Orthorhombic CoPt2Ni2 from first principles

The starting structure is that of Ni (Fm-3m), with 2/5 of the Ni replaced by Pt and 1/5 of the Ni replaced by Co in one ordered arrangement.

The geometry is from PBEsol (Quantum ESPRESSO, 45 Ry cutoff) under symmetry constraints. Single-point runs followed with r2SCAN (VASP). Values from the machine-learned potential PET-OMat-S follow a separate relaxation.

Computing times, on virtual CPUs of a shared server
Method | k-points | One run
PBEsol (Quantum ESPRESSO) | 14×14×14 | 5.5 min on 16 CPUs
r2SCAN (VASP) | 14×14×14 | not given
PET-OMat-S | n/a | under 1 s on 1 CPU
One run is the wall time to compute the 5-atom cell from scratch, at fixed geometry with those k-points, plus any analysis of its bands, orbitals and charges, which differs between methods.

The density of states is a broadened average over interpolated bands, and can be 20% or more from the value at the Fermi level itself. Bulk CoPt2Ni2 was computed with parallel spins. At its relaxed geometry under PBEsol, one antiparallel start ends about 20 meV per magnetic atom higher, and no other order was tried.

Formation energy (eV/atom): PBEsol gives −0.025, PET-OMat-S gives −0.039
Spin moment per atom (μB): PBEsol gives 0.79, r2SCAN gives 0.84
Volume per atom (Å³): PBEsol gives 12.48, PET-OMat-S gives 12.96
Bulk modulus (GPa): PET-OMat-S gives 203
Density of states at E_F (states/eV per atom): PBEsol gives 1.25, r2SCAN gives 0.93

It has no band gap in PBEsol, and the states at the Fermi level are mainly Ni d, Pt d and Co d.

At 0 K, PET-OMat-S finds no imaginary vibration in a supercell of 40 atoms.

The crystal is orthorhombic, Imm2 (No. 44), with a = 2.634 Å, b = 3.597 Å, c = 13.169 Å. Its sites are Co 2a (0, 0, 0.8093); Ni 2a (0, 0, 0.9903), 2a (0, 0, 0.3998); Pt 2a (0, 0, 0.5901), 2a (0, 0, 0.2105).